Relaxed structures: ScTaN2

In ScTaN2, one N atom in 16 was replaced by C, O or P. All runs used one cell of 32 atoms, in which the atoms and the lattice relaxed.

ScTaN2 (P63/mmc), relaxed in r2SCAN (VASP):
{"group": "P6_3/mmc", "cell": {"a": 3.064, "c": 10.617}, "sites": [["N", "4f", "1/3", "2/3", 0.6243], ["Sc", "2a", 0, 0, 0], ["Ta", "2c", "1/3", "2/3", 0.25]]}

C substituting for N in ScTaN2 (P63/mmc), 1 in 16, relaxed in r2SCAN (VASP):
{"group": "P3m1", "cell": {"a": 6.149, "c": 10.605}, "sites": [["C", "1a", 0, 0, 0.1267], ["N", "1a", 0, 0, 0.377], ["N", "1b", "1/3", "2/3", 0.6244], ["N", "1b", "1/3", "2/3", 0.8732], ["N", "3d", 0.0025, 0.5013, 0.3759], ["N", "3d", 0.3338, 0.1669, 0.6244], ["N", "3d", 0.3345, 0.1672, 0.8741], ["N", "3d", 0.5001, 0.0001, 0.1256], ["Sc", "1c", "2/3", "1/3", 0.0006], ["Sc", "1c", "2/3", "1/3", 0.498], ["Sc", "3d", 0.1663, 0.3325, 0.0012], ["Sc", "3d", 0.1667, 0.3333, 0.4997], ["Ta", "1a", 0, 0, 0.7495], ["Ta", "1b", "1/3", "2/3", 0.2507], ["Ta", "3d", 0.3328, 0.1664, 0.2496], ["Ta", "3d", 0.5001, 0.0001, 0.7494]]}

C substituting for N in ScTaN2 (P63/mmc), 1 in 16, relaxed in PBEsol (VASP):
{"group": "P3m1", "cell": {"a": 6.115, "c": 10.513}, "sites": [["C", "1a", 0, 0, 0.1266], ["N", "1a", 0, 0, 0.3763], ["N", "1b", "1/3", "2/3", 0.6248], ["N", "1b", "1/3", "2/3", 0.8727], ["N", "3d", 0.0025, 0.5012, 0.3755], ["N", "3d", 0.3337, 0.1669, 0.6249], ["N", "3d", 0.3343, 0.1672, 0.8737], ["N", "3d", 0.5, 0.0001, 0.1261], ["Sc", "1c", "2/3", "1/3", 0.0008], ["Sc", "1c", "2/3", "1/3", 0.4984], ["Sc", "3d", 0.1664, 0.3327, 0.001], ["Sc", "3d", 0.1666, 0.3332, 0.4996], ["Ta", "1a", 0, 0, 0.7495], ["Ta", "1b", "1/3", "2/3", 0.2506], ["Ta", "3d", 0.3334, 0.1667, 0.2498], ["Ta", "3d", 0.5001, 0.0001, 0.7494]]}

O substituting for N in ScTaN2 (P63/mmc), 1 in 16, relaxed in r2SCAN (VASP):
{"group": "P3m1", "cell": {"a": 6.119, "c": 10.663}, "sites": [["N", "1a", 0, 0, 0.3732], ["N", "1b", "1/3", "2/3", 0.6249], ["N", "1b", "1/3", "2/3", 0.8751], ["N", "3d", 0.3328, 0.1664, 0.6253], ["N", "3d", 0.3332, 0.1666, 0.8758], ["N", "3d", 0.5002, 0.0004, 0.1247], ["N", "3d", 0.501, 0.0019, 0.3755], ["O", "1a", 0, 0, 0.1222], ["Sc", "1c", "2/3", "1/3", 0.0002], ["Sc", "1c", "2/3", "1/3", 0.5025], ["Sc", "3d", 0.1665, 0.333, 0.5005], ["Sc", "3d", 0.169, 0.338, 0.9967], ["Ta", "1a", 0, 0, 0.7501], ["Ta", "1b", "1/3", "2/3", 0.2494], ["Ta", "3d", 0.3383, 0.1691, 0.252], ["Ta", "3d", 0.5001, 0.0003, 0.7502]]}

O substituting for N in ScTaN2 (P63/mmc), 1 in 16, relaxed in PBEsol (VASP):
{"group": "P3m1", "cell": {"a": 6.086, "c": 10.569}, "sites": [["N", "1a", 0, 0, 0.3727], ["N", "1b", "1/3", "2/3", 0.6255], ["N", "1b", "1/3", "2/3", 0.8745], ["N", "3d", 0.3329, 0.1665, 0.6258], ["N", "3d", 0.3332, 0.1666, 0.8751], ["N", "3d", 0.5001, 0.0003, 0.1253], ["N", "3d", 0.5009, 0.0019, 0.3749], ["O", "1a", 0, 0, 0.1236], ["Sc", "1c", "2/3", "1/3", 0.0002], ["Sc", "1c", "2/3", "1/3", 0.5022], ["Sc", "3d", 0.1665, 0.333, 0.5005], ["Sc", "3d", 0.169, 0.3381, 0.9969], ["Ta", "1a", 0, 0, 0.7501], ["Ta", "1b", "1/3", "2/3", 0.2495], ["Ta", "3d", 0.3376, 0.1688, 0.2518], ["Ta", "3d", 0.5001, 0.0003, 0.7502]]}

P substituting for N in ScTaN2 (P63/mmc), 1 in 16, relaxed in r2SCAN (VASP):
{"group": "P3m1", "cell": {"a": 6.197, "c": 10.744}, "sites": [["N", "1a", 0, 0, 0.3825], ["N", "1b", "1/3", "2/3", 0.6237], ["N", "1b", "1/3", "2/3", 0.8679], ["N", "3d", 0.001, 0.5005, 0.127], ["N", "3d", 0.0038, 0.5019, 0.3796], ["N", "3d", 0.3333, 0.1667, 0.6246], ["N", "3d", 0.3372, 0.1686, 0.8724], ["P", "1a", 0, 0, 0.1253], ["Sc", "1c", "2/3", "1/3", 0.0044], ["Sc", "1c", "2/3", "1/3", 0.5024], ["Sc", "3d", 0.1663, 0.3327, 0.5005], ["Sc", "3d", 0.1735, 0.347, 0.9889], ["Ta", "1a", 0, 0, 0.7483], ["Ta", "1b", "1/3", "2/3", 0.2515], ["Ta", "3d", 0.3486, 0.1743, 0.2573], ["Ta", "3d", 0.5012, 0.0024, 0.7477]]}

P substituting for N in ScTaN2 (P63/mmc), 1 in 16, relaxed in PBEsol (VASP):
{"group": "P3m1", "cell": {"a": 6.163, "c": 10.649}, "sites": [["N", "1a", 0, 0, 0.3809], ["N", "1b", "1/3", "2/3", 0.6241], ["N", "1b", "1/3", "2/3", 0.8669], ["N", "3d", 0.0008, 0.5004, 0.1279], ["N", "3d", 0.0043, 0.5022, 0.3794], ["N", "3d", 0.333, 0.1665, 0.6252], ["N", "3d", 0.337, 0.1685, 0.872], ["P", "1a", 0, 0, 0.1241], ["Sc", "1c", "2/3", "1/3", 0.0045], ["Sc", "1c", "2/3", "1/3", 0.5024], ["Sc", "3d", 0.1663, 0.3325, 0.5004], ["Sc", "3d", 0.174, 0.3479, 0.9886], ["Ta", "1a", 0, 0, 0.7485], ["Ta", "1b", "1/3", "2/3", 0.2516], ["Ta", "3d", 0.3486, 0.1743, 0.2578], ["Ta", "3d", 0.5012, 0.0023, 0.7478]]}
